Relaxed structures: GeS

The crystal structure of GeS was changed from rocksalt to Pnma, R3m, wurtzite or zinc blende. The composition was held, and the atoms and the lattice relaxed within each structure's symmetry.

GeS (P63mc), unstable to distortion according to a learned potential, relaxed in rev-vdW-DF2 (VASP):
{"group": "P6_3mc", "cell": {"a": 4.578, "c": 5.563}, "sites": [["Ge", "2b", "1/3", "2/3", 0.9655], ["S", "2b", "1/3", "2/3", 0.4105]]}
